Relaxed structures: Ge2SbAuTe5

Films of Ge2SbAuTe5 with (11-20) faces were cut to different thicknesses. Each has the bulk's composition, and bare surfaces. Indices refer to the conventional cell of the ordered crystal (P3m1). The in-plane lattice was held at the bulk's, and all atoms relaxed.

The (11-20) surface of Ge2SbAuTe5 (P3m1), 4.2 Å film, relaxed in PBE (GPAW):
18
Lattice="16.1027 0 0 0 7.3557 0 0 0 15.1155" pbc="T T F"
Te 0.075 3.253 6.432
Te 3.366 5.091 6.404
Sb 10.826 4.57 6.457
Te 9.275 7.106 6.615
Te 12.832 1.393 6.721
Ge 14.49 6.332 6.655
Ge 1.614 0.766 6.757
Te 6.904 5.053 7.005
Au 5.03 3.214 7.511
Au 5.03 6.892 7.605
Te 6.904 1.375 8.11
Ge 1.614 4.444 8.359
Te 12.832 5.071 8.394
Ge 14.49 2.654 8.461
Te 9.275 3.428 8.501
Sb 10.826 0.893 8.659
Te 3.366 1.413 8.712
Te 0.075 6.931 8.683

The (11-20) surface of Ge2SbAuTe5 (P3m1), 6.3 Å film, relaxed in PBE (GPAW):
27
Lattice="16.1027 0 0 0 7.3557 0 0 0 17.2311" pbc="T T F"
Te 9.051 5.968 6.445
Te 12.684 0.945 6.506
Te 0.018 3.565 6.533
Sb 10.674 3.722 6.451
Te 6.643 1.526 6.607
Ge 1.544 1.411 6.682
Te 3.977 6.045 6.691
Au 5.452 3.853 6.787
Ge 14.211 6.165 6.8
Sb 10.819 0.036 8.616
Au 5.323 0.149 8.616
Te 3.252 2.337 8.616
Ge 14.59 2.342 8.616
Te 8.964 2.474 8.616
Te 12.554 4.645 8.616
Ge 2.031 4.867 8.616
Te 7.177 5.193 8.616
Te 0.013 7.18 8.616
Au 5.452 3.853 10.444
Ge 14.211 6.165 10.431
Ge 1.544 1.411 10.549
Te 3.977 6.045 10.54
Te 6.643 1.526 10.624
Te 12.684 0.945 10.725
Te 0.018 3.565 10.698
Sb 10.674 3.722 10.78
Te 9.051 5.968 10.786

The (11-20) surface of Ge2SbAuTe5 (P3m1), 8.5 Å film, relaxed in PBE (GPAW):
36
Lattice="16.1027 0 0 0 7.3557 0 0 0 19.3466" pbc="T T F"
Te 12.902 1.183 6.301
Te 6.513 1.466 6.323
Te 0.244 3.521 6.36
Te 9.122 6.298 6.392
Sb 10.717 3.968 6.613
Ge 14.413 6.22 6.588
Ge 1.65 1.103 6.655
Te 3.784 5.944 6.655
Au 5.171 3.634 6.844
Ge 14.521 2.459 8.136
Ge 1.882 4.818 8.334
Sb 10.772 0.184 8.364
Te 12.793 4.856 8.427
Au 5.278 0.045 8.451
Te 0.058 7.133 8.53
Te 3.29 2.129 8.57
Te 9.102 2.591 8.638
Te 6.608 4.972 8.881
Te 6.608 1.294 10.466
Te 9.102 6.269 10.708
Te 0.058 3.455 10.817
Te 3.29 5.807 10.777
Te 12.793 1.178 10.92
Au 5.278 3.723 10.896
Ge 1.882 1.14 11.012
Sb 10.772 3.862 10.983
Ge 14.521 6.137 11.211
Au 5.171 7.311 12.502
Sb 10.717 0.29 12.734
Te 3.784 2.266 12.692
Ge 1.65 4.781 12.692
Ge 14.413 2.542 12.759
Te 9.122 2.62 12.955
Te 12.902 4.861 13.046
Te 6.513 5.144 13.023
Te 0.244 7.199 12.987
